Relaxed structures: VO3

In VO3, one O atom in 24 (site 4 of 6) was replaced by N, F or Cl. All runs used one cell of 32 atoms, in which the atoms and the lattice relaxed.

VO3 (C2/m), spin-polarized, relaxed in rVV10:
{"group": "C2/m", "cell": {"a": 11.781, "b": 3.619, "c": 10.504, "beta": 95.53}, "sites": [["O", "4i", 0.0499, 0.5, 0.5223], ["O", "4i", 0.0721, 0, 0.9052], ["O", "4i", 0.0781, 0, 0.3052], ["O", "4i", 0.1146, 0.5, 0.1222], ["O", "4i", 0.1866, 0, 0.6929], ["O", "4i", 0.2496, 0, 0.1154], ["V", "4i", 0.0778, 0, 0.1546], ["V", "4i", 0.2116, 0, 0.8433]]}

N substituting for O (site 4 of 6) in VO3 (C2/m), 1 in 24, spin-polarized, relaxed in rVV10:
32
Lattice="-5.8628 1.8169 0.2811 0.0035 7.2786 0.0065 1.3507 -3.648 -10.4448" pbc="T T T"
O 0.499 3.581 -9.451
O 0.478 0.04 -9.445
O -1.666 1.804 -9.139
N -1.581 -1.831 -8.984
O -3.244 -0.007 -8.922
O -3.217 3.625 -8.934
V -1.207 -0.019 -8.69
V -1.177 3.621 -8.704
V -3.673 1.817 -8.582
V -3.639 5.443 -8.542
O -0.962 -0.022 -7.111
O -0.937 3.62 -7.125
O -3.767 1.821 -6.997
O -3.749 5.435 -6.958
O -0.031 1.786 -5.3
O -0.161 5.467 -5.232
O -4.821 0.001 -4.984
O -4.691 3.652 -4.907
O -0.707 0.016 -3.12
O -3.499 1.795 -3.059
O -0.723 3.626 -3.146
O -3.499 5.49 -3.031
V -0.808 3.64 -1.561
V -0.792 0 -1.535
V -3.26 1.816 -1.494
V -3.268 5.466 -1.465
O -1.252 1.821 -1.207
O -1.249 5.459 -1.23
O -2.846 3.637 -1.102
O -2.836 7.283 -1.063
O -4.94 5.455 -0.755
O -4.914 1.822 -0.743

F substituting for O (site 4 of 6) in VO3 (C2/m), 1 in 24, spin-polarized, relaxed in rVV10:
32
Lattice="-5.8667 1.8305 0.0233 0.0018 7.3275 -0.0006 0.8959 -3.6628 -10.42" pbc="T T T"
O -0.027 -0.006 -9.436
O -0.112 3.684 -9.43
F -2.025 -1.838 -9.268
O -2.081 1.832 -9.173
O -3.715 -0.061 -9.136
O -3.754 3.725 -9.126
V -4.205 1.812 -8.829
V -4.343 5.51 -8.805
V -1.759 0.071 -8.75
V -1.846 3.584 -8.711
O -4.347 1.813 -7.254
O -1.592 -0.006 -7.182
O -4.46 5.513 -7.223
O -1.674 3.655 -7.144
O -0.11 1.825 -5.422
O -0.082 5.5 -5.422
O -4.833 3.659 -4.967
O -4.821 0.005 -4.933
O -0.61 -0.009 -3.186
O -3.372 1.858 -3.233
O -0.584 3.674 -3.15
O -3.379 5.473 -3.204
V -3.21 1.837 -1.664
V -0.761 0.001 -1.613
V -0.751 3.665 -1.578
V -3.202 5.494 -1.636
O -1.212 1.83 -1.283
O -1.211 5.5 -1.263
O -2.805 3.66 -1.199
O -2.817 7.334 -1.24
O -4.91 1.836 -0.969
O -4.897 5.492 -0.93

Cl substituting for O (site 4 of 6) in VO3 (C2/m), 1 in 24, spin-polarized, relaxed in rVV10:
32
Lattice="-5.8439 1.8348 0.1851 -0.0226 7.2653 -0.0495 1.2483 -3.5609 -11.7179" pbc="T T T"
Cl -1.577 -1.703 -10.893
O 0.316 3.561 -10.339
O 0.435 0.091 -9.956
O -3.318 3.688 -9.782
O -3.32 -0.02 -9.531
O -1.626 1.85 -9.474
V -1.387 3.645 -9.522
V -3.973 5.447 -9.397
V -1.307 0.078 -9.276
V -3.761 1.852 -9.167
O -1.17 4.198 -8.056
O -4.223 5.335 -7.838
O -1.133 -0.264 -7.744
O -3.879 1.975 -7.596
O -0.554 2.058 -6.141
O 0.533 5.423 -5.857
O 0.567 1.823 -5.704
O -4.066 -0.051 -5.645
O -0.737 -0.06 -3.804
O -3.463 1.928 -3.736
O -0.665 3.767 -3.741
O -3.529 5.389 -3.678
V -0.813 0.029 -2.228
V -3.273 1.869 -2.169
V -0.793 3.696 -2.169
V -3.296 5.471 -2.118
O -1.223 1.856 -1.87
O -2.856 7.312 -1.833
O -2.804 3.671 -1.7
O -1.269 5.504 -1.737
O -4.946 1.874 -1.464
O -4.937 5.5 -1.338
